Relaxed structures: Rh3Co5

In Rh3Co5, a fraction x of the Rh atoms was replaced by Ir. Every composition used one cell of 16 atoms with 6 of these sites, and the atoms and the lattice relaxed.

Rh3Co5 (I-4m2), spin-polarized, relaxed in r2SCAN (VASP):
{"group": "I-4m2", "cell": {"a": 3.645, "c": 14.869}, "sites": [["Co", "2a", 0, 0, 0], ["Co", "4e", 0, 0, 0.2489], ["Co", "4f", 0, 0.5, 0.6295], ["Rh", "2b", 0, 0, 0.5], ["Rh", "4f", 0, 0.5, 0.1294]]}

IrRh2Co5 (C2221), spin-polarized, relaxed in PBEsol (VASP):
{"group": "C222_1", "cell": {"a": 5.078, "b": 14.499, "c": 5.079}, "sites": [["Co", "4a", 0.2495, 0, 0.5], ["Co", "4b", 0, 0.1291, 0.25], ["Co", "4b", 0, 0.3709, 0.25], ["Co", "8c", 0.2499, 0.25, 0.5003], ["Ir", "4b", 0, 0.1289, 0.75], ["Rh", "4a", 0.2496, 0.5, 0.5], ["Rh", "4b", 0, 0.3713, 0.75]]}

Ir3Rh3Co10 (C2), spin-polarized, relaxed in PBEsol (VASP):
{"group": "C2", "cell": {"a": 5.08, "b": 14.492, "c": 5.08, "beta": 90.06}, "sites": [["Co", "2a", 0, 0.3794, 0], ["Co", "2a", 0, 0.6211, 0], ["Co", "2b", 0, 0.1211, 0.5], ["Co", "2b", 0, 0.8795, 0.5], ["Co", "4c", 0.2493, 0, 0.7507], ["Co", "4c", 0.2495, 0.0001, 0.2497], ["Co", "4c", 0.2497, 0.7496, 0.7501], ["Ir", "2a", 0, 0.1215, 0], ["Ir", "2a", 0, 0.8785, 0], ["Ir", "2b", 0, 0.6206, 0.5], ["Rh", "2b", 0, 0.3789, 0.5], ["Rh", "4c", 0.2498, 0.25, 0.7496]]}

Ir3Co5 (I-4m2), spin-polarized, relaxed in r2SCAN (VASP):
{"group": "I-4m2", "cell": {"a": 3.669, "c": 14.802}, "sites": [["Co", "2a", 0, 0, 0], ["Co", "4e", 0, 0, 0.2492], ["Co", "4f", 0, 0.5, 0.6302], ["Ir", "2b", 0, 0, 0.5], ["Ir", "4f", 0, 0.5, 0.1285]]}

Ir3Co5 (I-4m2), spin-polarized, relaxed in PBEsol (VASP):
{"group": "I-4m2", "cell": {"a": 3.599, "c": 14.506}, "sites": [["Co", "2a", 0, 0, 0], ["Co", "4e", 0, 0, 0.2493], ["Co", "4f", 0, 0.5, 0.6288], ["Ir", "2b", 0, 0, 0.5], ["Ir", "4f", 0, 0.5, 0.1288]]}
